Trigonal Pd2Au2Sn from first principles

Pd2Au2Sn was modelled from In2Au2Sn (P3m1; itself made from Au3In2 by substitution) by replacing In by Ga, then replacing Ga by Pd.

Structure relaxed by r2SCAN in the program VASP. Relaxed separately: PBEsol (VASP) and the machine-learned potential MACE-MPA-0.

Computing times, on virtual CPUs of a shared AMD EPYC server
Method | k-points | One run
r2SCAN (VASP) | 10×10×6 | not given
r2SCAN (GPAW) | 10×10×6 | 5.9 min on 4 CPUs
PBEsol (VASP) | 10×10×6 | not given
OFR2 (VASP) | 10×10×6 | not given
LAK (VASP) | 10×10×6 | not given
MACE-MPA-0 | n/a | under 1 s on 1 CPU
One run is the wall time to compute the 5-atom cell from scratch, at fixed geometry with those k-points, plus any analysis of its bands, orbitals and charges, which differs between methods.

An atom moved by 1.3 Å as the cell relaxed, so its bonds may not be those that it was built with. The cell's proportions changed by 33% as it relaxed. The density of states is a broadened average over interpolated bands, and can be 20% or more from the value at the Fermi level itself.

data_Pd2Au2Sn
_symmetry_space_group_name_H-M 'P3m1'
_symmetry_Int_Tables_number 156
_cell_length_a 4.463
_cell_length_b 4.463
_cell_length_c 5.477
_cell_angle_alpha 90
_cell_angle_beta 90
_cell_angle_gamma 120
loop_
_atom_site_label
_atom_site_fract_x
_atom_site_fract_y
_atom_site_fract_z
Pd1 0.3333 0.6667 0.1555
Pd2 0 0 0.8327
Sn1 0.3333 0.6667 0.6486
Au1 0 0 0.3415
Au2 0.6667 0.3333 0.0217

Formation energy (eV/atom): r2SCAN gives −0.211, PBEsol gives −0.218, MACE-MPA-0 gives −0.218
Volume per atom (Å³): r2SCAN gives 18.90, PBEsol gives 18.38, MACE-MPA-0 gives 19.68
Bulk modulus (GPa): MACE-MPA-0 gives 104
Density of states at E_F (states/eV per atom): r2SCAN gives 0.37, PBEsol gives 0.39

It has no band gap in r2SCAN.

At 0 K, MACE-MPA-0 finds no imaginary vibration in a supercell of 40 atoms.